Computed properties of CaZnOSe (P63mc)

CaZnOSe was built from CaZnOS (P63mc) by replacing S by Se.

How was it computed?
HSE06: hybrid DFT (our DFT code), gave the structure
r2SCAN: meta-GGA DFT (our DFT code), relaxed for itself
SevenNet-0+D3(BJ): machine-learned potential, relaxed for itself
SCAN: meta-GGA DFT (VASP), at the HSE06 geometry

Computing times, on virtual CPUs of a shared AMD EPYC server
Method | k-points | One run
HSE06 (our DFT code) | 8×8×2 | 69 s on 2 CPUs
r2SCAN (our DFT code) | 8×8×2 | 34 s on 1 CPU
SCAN (VASP) | 8×8×2 | not given
TM (VASP) | 8×8×2 | not given
DD-PBE0+SOC (our DFT code) | 4×4×1 | 2.5 min on 2 CPUs
SevenNet-0+D3(BJ) | n/a | under 1 s on 1 CPU
One run is the wall time to compute the 8-atom cell from scratch, at fixed geometry with those k-points, plus any analysis of its bands, orbitals and charges, which differs between methods. One run of DD-PBE0+SOC (our DFT code) leaves out the run for its permittivity.

Where are the atoms?
data_CaZnOSe
_symmetry_space_group_name_H-M 'P63mc'
_symmetry_Int_Tables_number 186
_cell_length_a 3.864
_cell_length_b 3.864
_cell_length_c 11.701
_cell_angle_alpha 90
_cell_angle_beta 90
_cell_angle_gamma 120
loop_
_atom_site_label
_atom_site_fract_x
_atom_site_fract_y
_atom_site_fract_z
O1 0 0 0.0599
Se1 0.3333 0.6667 0.3109
Ca1 0.3333 0.6667 0.007
Zn1 0 0 0.2226

Ca has 3 O at 2.32 Å; Zn has 1 O at 1.90 and 3 Se at 2.46 Å.

What does the calculation predict?
Band gap (eV): HSE06 gives 3.15, r2SCAN gives 2.73, SCAN gives 2.56
Formation energy (eV/atom): HSE06 gives −1.911, r2SCAN gives −2.009, SevenNet-0+D3(BJ) gives −1.865
Volume per atom (Å³): HSE06 gives 18.91, r2SCAN gives 18.70, SevenNet-0+D3(BJ) gives 18.48
Bulk modulus (GPa): SevenNet-0+D3(BJ) gives 71
Harmonic-mean electron mass (m_e): r2SCAN gives 0.227, SCAN gives 0.223
Harmonic-mean hole mass (m_e): r2SCAN gives 0.41, SCAN gives 0.40
Shear modulus (GPa): SevenNet-0+D3(BJ) gives 32

In HSE06 the gap is direct.

What is known of its stability?
At 0 K, HSE06 finds no imaginary vibration at the zone centre.